Relaxed structures: In2AlNSb2

Films of In2AlNSb2 with (100) faces were cut to different thicknesses. Each has the bulk's composition, and bare surfaces. Indices refer to the conventional cell of the ordered crystal (I-4m2). The in-plane lattice was held at the bulk's, and all atoms relaxed.

In2AlNSb2 (I-4m2), relaxed in PBEsol (Quantum ESPRESSO):
{"group": "I-4m2", "cell": {"a": 4.112, "c": 17.925}, "sites": [["Al", "2a", 0, 0, 0], ["In", "4e", 0, 0, 0.3049], ["N", "2c", 0, 0.5, 0.25], ["Sb", "4f", 0, 0.5, 0.5896]]}

The (100) surface of In2AlNSb2 (I-4m2), 4.1 Å film, relaxed in PBEsol (Quantum ESPRESSO):
12
Lattice="4.1125 0 0 0 17.9246 0 0 0 15.0601" pbc="T T F"
Sb 0 16.863 5.209
Sb 0 9.581 5.977
In 2.056 15.151 6.016
In 0 12.363 6.424
N 2.056 13.157 6.444
Al 2.056 9.064 7.501
Al 0 0.102 7.559
In 2.056 3.401 8.636
N 0 4.195 8.616
In 0 6.189 9.044
Sb 2.056 0.619 9.084
Sb 2.056 7.9 9.851

The (100) surface of In2AlNSb2 (I-4m2), 6.2 Å film, relaxed in PBEsol (Quantum ESPRESSO):
18
Lattice="4.1125 0 0 0 17.9246 0 0 0 17.1203" pbc="T T F"
Sb 0 10.885 5.975
Sb 0 16.224 6.086
N 0 4.281 6.748
In 2.056 3.493 6.794
Al 2.056 9.635 7.019
In 2.056 14.56 6.953
Sb 2.056 1.157 8.56
In 0 5.43 8.56
Sb 2.056 7.449 8.56
In 0 12.037 8.56
N 2.056 13.184 8.56
Al 0 17.352 8.56
Al 2.056 9.635 10.102
In 2.056 14.56 10.167
In 2.056 3.493 10.326
N 0 4.281 10.372
Sb 0 16.224 11.034
Sb 0 10.885 11.145

The (100) surface of In2AlNSb2 (I-4m2), 8.2 Å film, relaxed in PBEsol (Quantum ESPRESSO):
24
Lattice="4.1125 0 0 0 17.9246 0 0 0 19.1804" pbc="T T F"
Sb 0 15.687 6.097
In 2.056 3.773 6.448
Sb 0 11.147 6.45
N 0 4.481 6.51
Al 2.056 9.728 7.195
In 2.056 14.411 7.486
Sb 2.056 1.267 7.834
Al 0 17.528 8.031
In 0 5.651 8.271
Sb 2.056 7.539 8.653
In 0 12.093 9.16
N 2.056 13.204 9.213
In 2.056 3.131 10.021
N 0 4.242 9.967
Sb 0 16.501 10.527
In 2.056 14.613 10.909
Al 2.056 8.566 11.149
Sb 0 10.229 11.346
In 0 5.449 11.694
Al 0 0.766 11.986
Sb 2.056 2.185 12.73
In 0 12.736 12.733
N 2.056 13.443 12.671
Sb 2.056 6.725 13.083
